Crystal record: HfZr2Ti3Al6 (C2/m)

HfZr2Ti3Al6 was derived from HfTiAl2 (P4/mmm) by replacing 66.7% of the Hf by Zr in an ordered pattern.

How was it computed?
r2SCAN: meta-GGA DFT (our DFT code), gave the structure
HSE06: hybrid DFT (our DFT code), relaxed for itself
PBEsol: plane-wave DFT (our DFT code), relaxed for itself
PET-OMat-S: machine-learned potential, relaxed for itself

Computing times, on virtual CPUs of a shared AMD EPYC server
Method | k-points | One run
r2SCAN (our DFT code) | 7×7×5 | 1.7 min on 1 CPU
PBEsol (our DFT code) | 7×7×5 | 71 s on 1 CPU
rMS-RPBEl (VASP) | 7×7×5 | not given
HSE06 (our DFT code) | 7×7×5 | 85 s on 8 CPUs
PET-OMat-S | n/a | under 1 s on 1 CPU
PBEsol+DMFT (w2dynamics) | 6×6×6 | not given
One run is the wall time to compute the 12-atom cell from scratch, at fixed geometry with those k-points, plus any analysis of its bands, orbitals and charges, which differs between methods. DMFT's k-points and times are for primitive cells, which can have fewer atoms, and one run covers its bands and all the iterations of its loop.

HSE06 tends to make a metal's bands too wide and its moments too large, so a GGA is often nearer to measurement. The density of states is a broadened average over interpolated bands, and can be 20% or more from the value at the Fermi level itself.

Where are the atoms?
The crystal is monoclinic (C2/m). Its primitive cell in extended XYZ format, in Å:
12
Lattice="0 0 -5.8163 4.1555 2.9084 2.9081 4.1559 -5.8173 0" pbc="T T T"
Al 6.23 -4.353 -4.352
Al 2.082 -1.465 -1.464
Al 6.233 -1.455 -1.454
Al 6.23 -4.353 -1.464
Al 2.082 -1.465 -4.352
Al 6.233 -1.455 1.454
Ti 4.156 -2.909 0
Ti 4.152 -5.805 -2.908
Ti 4.16 -0.012 -2.908
Zr 0.015 -0.006 0
Zr 4.141 0.006 0
Hf 4.156 -2.909 -2.908

What is known of its stability?
At 0 K, r2SCAN finds no imaginary vibration at the zone centre.

What does the calculation predict?
Property | r2SCAN | HSE06 | PBEsol | PET-OMat-S
Formation energy (eV/atom) | −0.447 | −0.443 | −0.414 | −0.404
Volume per atom (Å³) | 17.58 | 17.61 | 17.22 | 17.71
Bulk modulus (GPa) | n/a | n/a | 116 | 104
Density of states within 0.4 eV of E_F (states/eV per atom) | 0.75 | 0.58 | 0.81 | n/a
Shear modulus (GPa) | n/a | n/a | 64 | 58
Debye temperature from elasticity (K) | n/a | n/a | 444 | 425

It has no band gap in r2SCAN. It has none in HSE06 either. Dynamical mean-field theory (PBEsol+DMFT in w2dynamics; U = 3.7 eV and J = 0.57 eV on Ti d) describes the paramagnet at 600 K. Such results depend on U and J. The paramagnet is a Fermi liquid. It has a mass enhancement of 1.2 and no large unscreened d moment.